Relaxed structures from a DFT study of B on Sb's site in Sb2Se3 (Pnma)

They can include metastable forms and reference structures, such as a clean host or a free molecule. Learned potentials proposed many of the starting structures, and made any amorphous part.

A periodic cell (BSb23Se36, charge -2), relaxed in r2SCAN+rVV10:
60
Lattice="0 0 -11.609 0 -11.9659 0 -12.0115 0 0" pbc="T T T"
Sb -4.312 -4.994 -11.19
Se -10.429 -1.283 -11.23
Sb -4.256 -1.049 -11.185
Sb -4.224 -9.012 -11.148
Se -10.457 -5.021 -10.99
Se -10.34 -8.987 -10.759
Se -6.636 -8.985 -10.13
Se -6.664 -5.01 -10.083
Se -6.665 -1.018 -10.116
Sb -11.76 -2.982 -9.873
Sb -11.69 -6.943 -9.633
Se -3.504 -10.987 -9.354
Se -3.49 -7.001 -9.35
Se -3.503 -3.005 -9.349
B -10.686 -10.049 -9.142
Se -9.337 -11.213 -8.448
Se -0.356 -9.636 -8.213
Se -9.568 -2.933 -8.087
Se -9.611 -6.877 -7.935
Sb -5.677 -10.928 -7.81
Sb -5.646 -6.952 -7.758
Sb -5.677 -2.991 -7.788
Se -0.676 -4.997 -7.164
Se -0.784 -1.006 -7.244
Se -4.463 -8.954 -6.413
Se -4.462 -4.965 -6.422
Se -4.519 -0.965 -6.445
Sb -10.358 -0.895 -6.446
Sb -10.266 -4.812 -6.251
Sb -10.904 -8.744 -6.164
Sb -1.382 -7.194 -5.396
Sb -1.779 -2.998 -5.314
Sb -1.835 -11.087 -5.183
Se -7.608 -11.009 -5.193
Se -7.561 -7.028 -5.179
Se -7.525 -3.031 -5.182
Se -11.439 -10.888 -4.288
Se -11.407 -2.871 -4.281
Sb -6.404 -9.029 -3.861
Se -11.302 -6.755 -3.897
Sb -6.347 -1.015 -3.864
Sb -6.375 -5.031 -3.793
Se -2.508 -8.961 -3.459
Se -2.576 -4.954 -3.513
Se -2.586 -0.967 -3.478
Se -8.565 -4.99 -2.264
Se -8.519 -0.997 -2.277
Se -8.557 -8.99 -2.235
Sb -0.409 -4.936 -2.104
Sb -0.403 -8.987 -1.895
Sb -0.285 -0.902 -1.736
Se -5.367 -10.979 -1.497
Se -5.362 -6.978 -1.508
Se -5.362 -3 -1.508
Se -1.495 -6.937 -0.573
Sb -7.747 -6.988 -0.459
Sb -7.82 -2.936 -0.467
Se -1.656 -2.763 -0.516
Sb -7.731 -10.977 -0.414
Se -1.451 -10.9 -0.391

A periodic cell (BSb23Se36), relaxed in r2SCAN+rVV10:
60
Lattice="0 0 -11.609 0 -11.9659 0 -12.0115 0 0" pbc="T T T"
Sb -4.27 -4.953 -11.168
Sb -4.283 -0.958 -11.16
Sb -4.281 -8.95 -11.15
Se -10.605 -9.352 -10.883
Se -10.516 -5.034 -10.888
Se -10.656 -0.708 -10.874
Se -6.665 -8.962 -10.098
Se -6.654 -4.972 -10.107
Se -6.663 -0.982 -10.097
B -10.395 -11.018 -9.852
Sb -11.624 -7.112 -9.513
Sb -11.632 -2.99 -9.498
Se -3.483 -10.947 -9.359
Se -3.476 -6.955 -9.35
Se -3.463 -2.975 -9.359
Se -9.508 -10.997 -8.104
Se -9.446 -7.041 -8.023
Se -9.449 -2.975 -8.029
Sb -5.669 -10.925 -7.824
Sb -5.64 -6.931 -7.781
Sb -5.627 -2.953 -7.782
Se -0.56 -5.002 -7.421
Se -0.66 -9 -7.301
Se -0.666 -0.994 -7.294
Se -4.5 -8.937 -6.428
Se -4.47 -4.939 -6.412
Se -4.496 -0.938 -6.428
Sb -10.31 -8.97 -6.216
Sb -10.234 -5.013 -6.232
Sb -10.305 -1.046 -6.231
Sb -1.767 -10.98 -5.434
Sb -1.742 -7.005 -5.439
Sb -1.742 -2.969 -5.437
Se -7.588 -10.993 -5.163
Se -7.567 -6.994 -5.167
Se -7.562 -3.016 -5.172
Se -11.351 -6.996 -4.391
Se -11.358 -3.006 -4.383
Se -11.429 -10.979 -4.316
Sb -6.427 -9.002 -3.802
Sb -6.399 -5.003 -3.791
Sb -6.43 -1.008 -3.797
Se -2.542 -8.924 -3.633
Se -2.47 -4.991 -3.56
Se -2.547 -1.049 -3.625
Se -8.596 -8.966 -2.235
Se -8.578 -4.979 -2.231
Se -8.6 -0.999 -2.235
Sb -0.451 -9.012 -2.007
Sb -0.433 -0.918 -2.027
Sb -0.367 -4.96 -1.94
Se -5.37 -10.957 -1.505
Se -5.413 -6.96 -1.487
Se -5.413 -2.986 -1.477
Se -1.672 -10.959 -0.711
Se -1.5 -6.982 -0.577
Se -1.493 -2.943 -0.594
Sb -7.759 -10.97 -0.459
Sb -7.791 -6.975 -0.425
Sb -7.795 -2.994 -0.415

A periodic cell (BSb23Se36, charge -1, atomic moments summing to 0.5 μB), relaxed in r2SCAN+rVV10:
60
Lattice="0 0 -11.609 0 -11.9659 0 -12.0115 0 0" pbc="T T T"
Sb -4.272 -8.972 -11.182
Sb -4.267 -0.948 -11.185
Sb -4.242 -4.959 -11.141
Se -10.521 -9.336 -10.898
Se -10.508 -5.018 -10.91
Se -10.52 -0.729 -10.904
Se -6.66 -8.97 -10.112
Se -6.644 -4.982 -10.112
Se -6.647 -0.989 -10.105
B -10.29 -11.021 -9.912
Sb -11.67 -7.064 -9.597
Sb -11.702 -3.012 -9.628
Se -3.48 -10.95 -9.367
Se -3.472 -6.968 -9.347
Se -3.464 -2.979 -9.346
Se -9.497 -10.992 -8.115
Se -9.512 -7.01 -8.03
Se -9.53 -2.997 -8.037
Sb -5.664 -10.928 -7.821
Sb -5.645 -6.941 -7.787
Sb -5.643 -2.954 -7.79
Se -0.696 -8.995 -7.298
Se -0.64 -4.987 -7.313
Se -0.707 -0.971 -7.284
Se -4.493 -8.941 -6.432
Se -4.486 -4.945 -6.404
Se -4.488 -0.951 -6.436
Sb -10.333 -1.051 -6.28
Sb -10.343 -8.951 -6.24
Sb -10.282 -4.996 -6.227
Sb -1.781 -10.965 -5.401
Sb -1.752 -6.98 -5.43
Sb -1.75 -2.97 -5.427
Se -7.582 -10.996 -5.162
Se -7.561 -7.012 -5.166
Se -7.564 -3.016 -5.173
Se -11.444 -10.963 -4.28
Se -11.378 -7.015 -4.348
Se -11.377 -2.977 -4.344
Sb -6.409 -9.011 -3.793
Sb -6.397 -5.01 -3.806
Sb -6.414 -1.016 -3.8
Se -2.557 -8.926 -3.585
Se -2.541 -1.022 -3.576
Se -2.49 -4.979 -3.538
Se -8.582 -8.978 -2.238
Se -8.574 -4.984 -2.231
Se -8.579 -1.001 -2.236
Sb -0.444 -9.025 -1.999
Sb -0.403 -0.899 -2.023
Sb -0.37 -4.967 -1.948
Se -5.34 -10.961 -1.509
Se -5.402 -6.968 -1.488
Se -5.398 -2.992 -1.48
Se -1.618 -10.969 -0.626
Se -1.512 -6.978 -0.582
Se -1.49 -2.958 -0.583
Sb -7.761 -10.975 -0.436
Sb -7.781 -6.991 -0.426
Sb -7.784 -2.997 -0.422

A periodic cell (BSb23Se36, charge -2), relaxed in r2SCAN+rVV10:
60
Lattice="0 0 -11.609 0 -11.9659 0 -12.0115 0 0" pbc="T T T"
Sb -4.277 -4.864 -11.283
Sb -4.303 -8.898 -11.131
Se -10.486 -9.079 -10.96
Se -10.473 -5.073 -10.963
Sb -4.337 -0.868 -11.035
Se -10.492 -1.063 -10.896
Se -6.649 -4.954 -10.156
Se -6.628 -8.938 -9.993
Se -6.699 -0.95 -10.011
Sb -11.707 -3.076 -9.651
Sb -11.753 -11.042 -9.594
Sb -11.672 -7.074 -9.618
Se -3.488 -6.921 -9.393
Se -3.528 -10.907 -9.271
Se -3.51 -2.937 -9.338
Se -9.548 -11.004 -8.063
Se -9.51 -7.023 -8.052
Se -9.54 -3.054 -8.038
Sb -5.667 -6.908 -7.857
Sb -5.817 -10.805 -7.738
Sb -5.657 -3.004 -7.717
Se -0.655 -9.013 -7.28
Se -0.668 -1.038 -7.278
Se -0.674 -5.039 -7.243
Se -4.499 -8.9 -6.446
Se -4.463 -4.991 -6.393
Sb -10.226 -9.05 -6.256
Sb -10.282 -1.062 -6.258
Se -4.502 -1.086 -6.314
Sb -10.303 -5.036 -6.209
Se -7.532 -10.827 -5.352
Sb -1.739 -7.016 -5.353
Sb -1.748 -10.986 -5.312
Sb -1.813 -3.015 -5.326
Se -7.63 -6.964 -5.149
Se -7.607 -2.977 -5.109
Se -11.361 -11.009 -4.303
Se -11.369 -7.003 -4.284
Se -11.388 -3.025 -4.291
Sb -6.137 -1.126 -4.105
Sb -6.327 -8.953 -4.041
Sb -6.456 -5.036 -3.771
Se -2.483 -9.007 -3.526
Se -2.526 -5.008 -3.52
Se -2.473 -1.027 -3.502
Se -8.398 -9.277 -2.126
Se -8.524 -4.99 -2.145
Sb -0.329 -4.988 -2.006
Sb -0.27 -0.988 -1.969
Se -8.431 -0.607 -2.049
Sb -0.3 -8.989 -1.924
B -7.414 -10.937 -1.659
Se -5.476 -10.921 -1.506
Se -5.341 -6.929 -1.483
Se -5.36 -2.922 -1.502
Se -1.53 -10.979 -0.64
Se -1.527 -6.991 -0.633
Se -1.501 -2.978 -0.618
Sb -7.675 -2.764 -0.357
Sb -7.654 -7.019 -0.306

A periodic cell (BSb23Se36), relaxed in r2SCAN+rVV10:
60
Lattice="0 0 -11.609 0 -11.9659 0 -12.0115 0 0" pbc="T T T"
Sb -4.253 -4.971 -11.217
Sb -4.298 -8.956 -11.106
Sb -4.312 -0.992 -11.107
Se -10.457 -9.009 -10.98
Se -10.473 -5.03 -10.986
Se -10.479 -1.054 -10.986
Se -6.665 -4.99 -10.154
Se -6.656 -8.976 -10.039
Se -6.659 -0.983 -10.037
Sb -11.674 -7.027 -9.659
Sb -11.689 -3.022 -9.661
Sb -11.663 -11.002 -9.642
Se -3.473 -6.974 -9.359
Se -3.443 -10.962 -9.304
Se -3.506 -2.985 -9.343
Se -9.514 -10.984 -8.056
Se -9.539 -3.013 -8.054
Se -9.53 -6.989 -8.045
Sb -5.665 -10.94 -7.84
Sb -5.67 -6.964 -7.825
Sb -5.7 -2.975 -7.809
Se -0.664 -8.978 -7.292
Se -0.675 -4.981 -7.256
Se -0.666 -0.994 -7.293
Se -4.498 -8.932 -6.428
Se -4.488 -4.962 -6.425
Se -4.519 -0.989 -6.423
Sb -10.296 -8.989 -6.257
Sb -10.296 -1.02 -6.261
Sb -10.297 -5.003 -6.233
Sb -1.763 -6.955 -5.355
Sb -1.762 -2.984 -5.355
Se -7.506 -11.007 -5.265
Sb -1.749 -10.952 -5.348
Se -7.607 -7.019 -5.12
Se -7.616 -3.014 -5.125
Se -11.382 -10.975 -4.309
Se -11.383 -6.985 -4.311
Se -11.381 -2.994 -4.306
Sb -6.288 -9.002 -3.959
Sb -6.289 -1.031 -3.969
Sb -6.426 -5.009 -3.77
Se -2.514 -8.966 -3.541
Se -2.526 -4.976 -3.545
Se -2.524 -0.98 -3.54
Se -8.529 -4.989 -2.16
Se -8.394 -9.313 -2.14
Se -8.408 -0.676 -2.111
Sb -0.348 -8.954 -1.969
Sb -0.348 -4.956 -1.997
Sb -0.358 -0.96 -1.975
B -7.413 -10.977 -1.71
Se -5.466 -10.974 -1.56
Se -5.325 -6.998 -1.485
Se -5.339 -2.97 -1.478
Se -1.549 -10.928 -0.624
Se -1.542 -6.944 -0.63
Se -1.553 -2.963 -0.632
Sb -7.66 -7.066 -0.351
Sb -7.679 -2.905 -0.35

A periodic cell (BSb23Se36, charge -1, atomic moments summing to 0.5 μB), relaxed in r2SCAN+rVV10:
60
Lattice="0 0 -11.609 0 -11.9659 0 -12.0115 0 0" pbc="T T T"
B -11.437 -10.956 -11.22
Sb -4.247 -8.95 -11.068
Sb -4.244 -4.958 -11.098
Sb -4.25 -0.968 -11.071
Se -10.488 -9.273 -10.935
Se -10.539 -5.04 -10.905
Se -10.465 -0.654 -10.903
Se -6.639 -8.975 -10.019
Se -6.635 -4.981 -10.05
Se -6.638 -0.982 -10.022
Sb -11.804 -2.989 -9.768
Sb -11.817 -7.04 -9.746
Se -3.463 -10.949 -9.271
Se -3.484 -6.963 -9.275
Se -3.487 -2.969 -9.276
Se -9.566 -7.042 -8.115
Se -9.555 -2.978 -8.11
Se -9.577 -10.964 -7.981
Sb -5.676 -10.924 -7.738
Sb -5.669 -6.946 -7.691
Sb -5.672 -2.939 -7.692
Se -0.705 -4.97 -7.258
Se -0.673 -8.947 -7.169
Se -0.681 -0.986 -7.186
Se -4.474 -8.929 -6.365
Sb -10.266 -5.018 -6.41
Se -4.479 -4.936 -6.356
Se -4.467 -0.953 -6.364
Sb -10.217 -9.07 -6.291
Sb -10.232 -0.936 -6.315
Sb -1.704 -10.933 -5.387
Sb -1.744 -6.972 -5.342
Sb -1.743 -2.925 -5.344
Se -7.487 -11.002 -5.073
Se -7.55 -7.017 -5.115
Se -7.556 -3.02 -5.112
Se -11.358 -10.956 -4.253
Se -11.432 -6.924 -4.162
Se -11.421 -3.024 -4.176
Sb -6.371 -5.014 -3.801
Sb -6.328 -9.009 -3.721
Sb -6.322 -1.028 -3.732
Se -2.515 -8.978 -3.48
Se -2.589 -4.95 -3.463
Se -2.492 -0.944 -3.468
Se -8.52 -8.976 -2.198
Se -8.545 -4.989 -2.177
Se -8.509 -1.009 -2.193
Sb -0.292 -8.815 -2.1
Sb -0.246 -1.085 -2.122
Sb -0.391 -4.955 -2.041
Se -5.318 -10.959 -1.472
Se -5.369 -6.967 -1.399
Se -5.374 -2.993 -1.399
Se -1.532 -6.977 -0.574
Se -1.495 -2.924 -0.567
Se -1.224 -10.974 -0.452
Sb -7.734 -10.994 -0.392
Sb -7.755 -6.985 -0.377
Sb -7.76 -3.02 -0.372

A periodic cell (BSb23Se36, charge -2), relaxed in r2SCAN+rVV10:
60
Lattice="0 0 -11.609 0 -11.9659 0 -12.0115 0 0" pbc="T T T"
B -11.353 -10.96 -11.325
Se -10.442 -4.968 -11.174
Se -10.52 -9.233 -11.107
Sb -4.306 -8.987 -11.118
Sb -4.258 -4.966 -11.056
Sb -4.311 -0.941 -11.119
Se -10.499 -0.7 -11.043
Sb -0.287 -6.476 -10.115
Se -6.675 -4.978 -10.064
Sb -0.345 -3.509 -10.068
Se -6.686 -8.962 -10.048
Se -6.691 -0.989 -10.049
Se -3.49 -10.948 -9.317
Se -3.515 -6.968 -9.29
Se -3.521 -2.966 -9.294
Se -9.554 -6.993 -8.16
Se -9.54 -10.953 -8.098
Se -9.514 -3.011 -8.143
Sb -5.694 -10.921 -7.742
Sb -5.734 -6.943 -7.681
Sb -5.736 -2.934 -7.656
Se -0.645 -0.963 -7.254
Se -0.661 -8.987 -7.214
Se -0.647 -5.001 -7.114
Sb -10.117 -5.006 -6.478
Sb -10.167 -0.996 -6.472
Sb -10.166 -9 -6.447
Se -4.465 -8.923 -6.414
Se -4.484 -4.934 -6.396
Se -4.457 -0.939 -6.406
Sb -1.663 -10.967 -5.414
Sb -1.731 -7.056 -5.41
Sb -1.719 -2.92 -5.434
Se -7.463 -11.001 -5.099
Se -7.477 -7.021 -5.119
Se -7.476 -3.003 -5.116
Se -11.37 -10.955 -4.187
Se -11.438 -6.971 -4.174
Se -11.419 -2.986 -4.219
Sb -6.304 -5.016 -3.789
Sb -6.287 -9.03 -3.713
Sb -6.285 -0.998 -3.715
Se -2.586 -4.954 -3.603
Se -2.546 -8.998 -3.502
Se -2.513 -0.972 -3.49
Sb -0.354 -4.963 -2.282
Se -8.503 -8.977 -2.246
Sb -0.273 -8.923 -2.151
Se -8.513 -4.976 -2.243
Se -8.509 -1 -2.238
Sb -0.247 -1.046 -2.154
Se -5.397 -10.953 -1.425
Se -5.39 -6.966 -1.44
Se -5.381 -2.987 -1.437
Se -1.648 -6.907 -0.767
Se -1.643 -2.999 -0.739
Se -1.208 -10.985 -0.468
Sb -7.775 -7.002 -0.417
Sb -7.764 -2.998 -0.407
Sb -7.942 -10.996 -0.337

A periodic cell (BSb47Se72, charge -2), relaxed in r2SCAN+rVV10:
120
Lattice="0 11.9659 11.609 0 11.9659 -11.609 -12.0115 0 11.609" pbc="T T T"
Se -0.623 14.856 -7.288
Se -0.673 10.888 -7.167
Sb -1.695 12.866 -5.392
Sb -1.736 9.022 -5.336
Sb -6.331 10.981 -3.848
Se -2.504 14.981 -3.567
Se -2.626 6.947 -3.464
Se -2.584 11.042 -3.485
Sb -0.26 18.879 -2.438
Sb -0.269 3.177 -2.274
Se -8.516 10.963 -2.315
Sb -0.346 10.93 -2.097
Sb -0.413 7.057 -2.042
Sb -0.257 14.875 -2.03
Se -5.356 8.973 -1.551
Se -5.369 12.952 -1.529
Se -5.383 16.93 -1.493
Se -1.545 17.024 -0.821
Se -1.595 20.888 -0.837
Se -1.501 4.897 -0.619
Se -1.537 9.022 -0.582
Se -1.55 13.039 -0.619
Sb -7.736 8.939 -0.515
Sb -7.784 12.884 -0.449
Sb -4.242 7.009 0.427
Sb -4.282 10.959 0.416
Sb -4.271 14.879 0.417
Sb -4.258 18.915 0.442
Se -10.571 11.367 0.475
Se -6.655 6.99 1.429
Sb -0.145 17.478 1.438
Se -6.687 10.946 1.451
Se -6.645 14.927 1.51
Sb -0.304 20.406 1.463
Se -3.523 5.015 2.241
Se -3.535 8.984 2.25
Se -3.513 12.92 2.236
Se -3.47 16.923 2.214
Se -3.47 20.945 2.215
Se -9.546 8.969 3.408
Se -9.52 16.796 3.409
Se -9.514 12.806 3.519
Sb -5.706 12.95 3.821
Sb -5.656 16.933 3.79
Sb -5.655 20.967 3.818
Sb -5.704 5.008 3.85
Sb -5.712 8.984 3.861
Se -0.633 6.952 4.195
Se -0.63 11.001 4.262
Se -0.726 15.045 4.334
Se -0.677 18.989 4.548
Sb -10.1 7.027 5.085
Se -4.445 14.931 5.122
Se -4.446 18.945 5.12
Se -4.444 22.968 5.141
Se -4.468 3.035 5.162
Se -4.477 6.992 5.157
Sb -10.172 10.892 5.192
Se -4.467 10.951 5.163
Sb -10.171 14.747 5.188
Sb -10.253 18.866 5.164
Sb -1.712 4.792 6.133
Sb -1.725 9.025 6.185
Sb -1.69 13.038 6.155
Sb -1.786 17.053 6.255
Se -7.524 0.999 6.4
Se -7.533 4.99 6.417
Se -7.509 8.968 6.449
Se -7.465 12.944 6.446
Se -7.502 16.912 6.38
Se -7.494 20.941 6.371
Se -11.373 16.951 7.273
Se -11.45 5.025 7.416
Se -11.364 12.933 7.351
Se -11.47 8.973 7.549
Sb -6.299 18.918 7.691
Sb -6.381 2.983 7.799
Sb -6.346 6.967 7.792
Sb -6.293 10.951 7.828
Sb -6.27 14.926 7.766
Se -2.538 6.988 7.917
Se -2.489 10.958 8.027
Se -2.532 14.885 8.075
Se -8.555 2.998 9.341
Se -8.509 10.961 9.335
Se -8.466 14.956 9.291
Se -8.474 18.939 9.253
Se -8.525 6.976 9.363
Sb -0.256 10.941 9.565
Se -5.37 8.972 10.114
Se -5.362 12.98 10.078
Se -5.335 16.973 10.085
Sb -7.796 13.03 11.141
Se -1.261 12.996 11.078
Sb -7.72 16.957 11.122
Sb -7.763 4.965 11.157
Sb -7.751 8.992 11.151
B -11.486 1.085 11.945
Sb -4.254 10.998 12.039
Se -10.425 14.849 12.031
Sb -4.25 15.009 12.019
Se -10.372 19.029 11.952
Se -10.44 10.948 12.227
Se -10.507 6.896 12.253
Se -10.475 2.727 12.365
Se -6.633 6.966 13.113
Se -6.622 10.983 13.103
Se -6.653 14.98 13.055
Sb -11.703 13.039 13.303
Sb -11.805 4.869 13.452
Sb -11.663 8.955 13.55
Se -3.454 12.991 13.827
Se -9.623 17.057 14.984
Se -9.46 8.969 15.097
Se -9.514 13.087 15.075
Sb -5.622 12.992 15.383
Sb -10.241 11.091 16.836
Sb -10.275 15.099 16.765
Se -11.338 8.959 18.835
Se -11.331 12.976 18.842

A periodic cell (BSb47Se72, charge -1, atomic moments summing to 0.5 μB), relaxed in r2SCAN+rVV10:
120
Lattice="0 11.9659 11.609 0 11.9659 -11.609 -12.0115 0 11.609" pbc="T T T"
Se -0.652 10.973 -7.27
Se -0.653 14.906 -7.276
Sb -1.728 9.093 -5.453
Sb -1.714 12.939 -5.448
Sb -6.355 10.951 -3.838
Se -2.586 6.951 -3.58
Se -2.54 10.966 -3.574
Se -2.548 14.931 -3.582
Se -8.527 10.957 -2.301
Sb -0.3 3.133 -2.233
Sb -0.389 7.05 -2.112
Sb -0.373 18.855 -2.123
Sb -0.373 10.97 -2.045
Sb -0.385 14.925 -2.049
Se -5.385 8.977 -1.515
Se -5.345 12.954 -1.548
Se -5.382 16.925 -1.511
Se -1.493 4.962 -0.669
Se -1.477 20.936 -0.665
Se -1.535 8.988 -0.638
Se -1.529 12.95 -0.623
Se -1.53 16.923 -0.645
Sb -7.77 8.948 -0.482
Sb -7.75 12.933 -0.475
Sb -4.256 7.016 0.4
Sb -4.275 10.989 0.42
Sb -4.27 14.925 0.43
Sb -4.252 18.901 0.408
Se -10.507 11.372 0.518
Se -6.643 6.986 1.452
Se -6.671 10.969 1.457
Se -6.661 14.927 1.474
Se -3.462 5.004 2.216
Se -3.499 8.984 2.228
Se -3.52 12.945 2.242
Se -3.489 16.925 2.234
Se -3.456 20.915 2.22
Se -9.541 9.015 3.442
Se -9.558 16.853 3.428
Se -9.535 12.935 3.516
Sb -5.64 4.989 3.799
Sb -5.675 8.982 3.799
Sb -5.726 12.961 3.813
Sb -5.672 16.934 3.793
Sb -5.639 20.942 3.788
Se -0.678 6.95 4.28
Se -0.628 10.941 4.267
Se -0.629 14.956 4.266
Se -0.672 18.958 4.285
Se -4.458 2.999 5.135
Se -4.471 6.997 5.148
Se -4.486 10.965 5.148
Se -4.482 14.941 5.147
Se -4.475 18.924 5.143
Se -4.455 22.924 5.131
Sb -10.197 11.043 5.224
Sb -10.198 14.832 5.226
Sb -10.278 18.813 5.243
Sb -10.268 7.077 5.254
Sb -1.727 4.837 6.147
Sb -1.762 8.881 6.241
Sb -1.729 12.943 6.2
Sb -1.765 17.063 6.185
Se -7.526 0.974 6.403
Se -7.542 4.965 6.39
Se -7.545 8.952 6.407
Se -7.491 12.94 6.438
Se -7.554 16.93 6.403
Se -7.539 20.926 6.392
Se -11.409 4.998 7.3
Se -11.42 8.945 7.326
Se -11.383 12.945 7.288
Se -11.42 16.95 7.31
Sb -6.368 6.956 7.739
Sb -6.371 18.923 7.731
Sb -6.373 2.964 7.777
Sb -6.316 10.936 7.779
Sb -6.324 14.938 7.779
Se -2.576 6.984 8.031
Se -2.53 10.99 8.048
Se -2.532 14.911 8.023
Se -8.544 2.979 9.312
Se -8.533 6.961 9.331
Se -8.507 10.951 9.333
Se -8.511 14.947 9.333
Se -8.534 18.929 9.326
Sb -0.286 10.857 9.476
Se -5.352 8.941 10.101
Se -5.342 12.954 10.056
Se -5.347 16.959 10.102
Sb -7.765 4.97 11.131
Sb -7.735 8.958 11.14
Sb -7.719 12.951 11.114
Se -1.246 13.006 11.062
Sb -7.732 16.938 11.145
B -11.469 1.078 11.915
Sb -4.215 10.928 12.04
Sb -4.219 14.994 12.036
Se -10.483 2.743 12.247
Se -10.496 6.907 12.214
Se -10.448 10.95 12.231
Se -10.45 14.939 12.226
Se -10.47 18.951 12.206
Se -6.639 6.951 13.069
Se -6.604 10.955 13.074
Se -6.608 14.951 13.077
Sb -11.789 4.9 13.391
Sb -11.762 20.936 13.38
Sb -11.652 8.95 13.545
Sb -11.647 16.945 13.527
Sb -11.665 12.95 13.559
Se -3.423 12.956 13.823
Se -9.483 8.914 15.126
Se -9.477 12.945 15.145
Se -9.484 16.974 15.13
Sb -5.602 12.964 15.353
Sb -10.262 10.939 16.909
Sb -10.26 14.956 16.907
Se -11.393 8.944 18.921
Se -11.357 12.951 18.863

A periodic cell (BSb47Se72, charge -2), relaxed in r2SCAN+rVV10:
120
Lattice="0 11.9659 11.609 0 11.9659 -11.609 -12.0115 0 11.609" pbc="T T T"
Se -0.63 14.849 -7.284
Se -0.669 10.897 -7.183
Sb -1.733 9.022 -5.352
Sb -1.696 12.865 -5.388
Sb -6.33 10.989 -3.849
Se -2.516 14.978 -3.568
Se -2.625 6.951 -3.472
Se -2.585 11.02 -3.492
Sb -0.257 18.881 -2.43
Sb -0.263 3.178 -2.275
Se -8.514 10.966 -2.315
Sb -0.351 10.922 -2.095
Sb -0.413 7.053 -2.039
Sb -0.27 14.876 -2.036
Se -5.355 8.967 -1.55
Se -5.363 12.95 -1.534
Se -5.39 16.929 -1.492
Se -1.564 17.016 -0.822
Se -1.587 20.9 -0.839
Se -1.502 4.895 -0.622
Se -1.543 9.013 -0.58
Se -1.548 13.028 -0.621
Sb -7.736 8.941 -0.514
Sb -7.78 12.894 -0.452
Sb -4.243 7.004 0.428
Sb -4.28 10.952 0.411
Sb -4.272 14.883 0.417
Sb -4.26 18.916 0.439
Se -10.567 11.382 0.468
Se -6.656 6.989 1.43
Se -6.685 10.949 1.447
Se -6.648 14.929 1.505
Sb -0.175 17.463 1.458
Sb -0.29 20.448 1.453
Se -3.519 5.004 2.239
Se -3.519 12.923 2.235
Se -3.472 16.929 2.216
Se -3.476 20.946 2.218
Se -3.539 8.981 2.25
Se -9.546 8.968 3.398
Se -9.517 16.812 3.424
Se -9.521 12.811 3.513
Sb -5.709 4.992 3.843
Sb -5.712 12.946 3.821
Sb -5.666 16.932 3.788
Sb -5.665 20.956 3.814
Sb -5.718 8.971 3.861
Se -0.632 6.945 4.196
Se -0.619 10.996 4.258
Se -0.696 15.048 4.322
Se -0.661 18.993 4.525
Sb -10.093 7.033 5.095
Se -4.454 14.929 5.123
Se -4.447 18.939 5.118
Se -4.448 22.955 5.132
Se -4.473 3.021 5.154
Se -4.485 6.977 5.156
Sb -10.17 10.89 5.189
Se -4.475 10.943 5.159
Sb -10.176 14.75 5.182
Sb -10.25 18.872 5.175
Sb -1.719 4.797 6.13
Sb -1.728 9.024 6.186
Sb -1.685 13.047 6.151
Sb -1.771 17.062 6.244
Se -7.525 1.008 6.404
Se -7.528 4.998 6.423
Se -7.468 12.951 6.45
Se -7.498 16.933 6.38
Se -7.5 20.946 6.376
Se -7.5 8.974 6.459
Se -11.38 16.95 7.273
Se -11.44 5.029 7.413
Se -11.369 12.933 7.368
Se -11.468 8.968 7.538
Sb -6.297 18.933 7.697
Sb -6.374 2.992 7.804
Sb -6.342 6.974 7.798
Sb -6.289 10.963 7.835
Sb -6.273 14.939 7.771
Se -2.539 6.984 7.922
Se -2.492 10.968 8.025
Se -2.525 14.887 8.07
Se -8.555 3.002 9.336
Se -8.511 10.96 9.334
Se -8.474 14.961 9.292
Se -8.473 18.932 9.259
Se -8.527 6.978 9.36
Sb -0.257 10.957 9.551
Se -5.378 8.972 10.119
Se -5.353 12.976 10.072
Se -5.336 16.968 10.087
Sb -7.788 13.031 11.133
Se -1.27 13.005 11.079
Sb -7.721 16.959 11.128
Sb -7.77 4.971 11.157
Sb -7.759 8.997 11.156
B -11.492 1.092 11.943
Sb -4.258 10.992 12.043
Se -10.42 14.84 12.034
Sb -4.253 15.004 12.021
Se -10.38 19.004 11.983
Se -10.438 10.94 12.229
Se -10.5 6.895 12.256
Se -10.487 2.734 12.371
Se -6.635 6.971 13.11
Se -6.629 10.987 13.106
Se -6.656 14.976 13.057
Sb -11.701 13.025 13.305
Sb -11.804 4.865 13.451
Sb -11.66 8.945 13.553
Se -3.458 12.988 13.832
Se -9.566 17.053 15.003
Se -9.451 8.971 15.095
Se -9.497 13.077 15.074
Sb -5.631 12.979 15.376
Sb -10.234 11.092 16.838
Sb -10.25 15.089 16.767
Se -11.345 8.961 18.845
Se -11.332 12.978 18.844
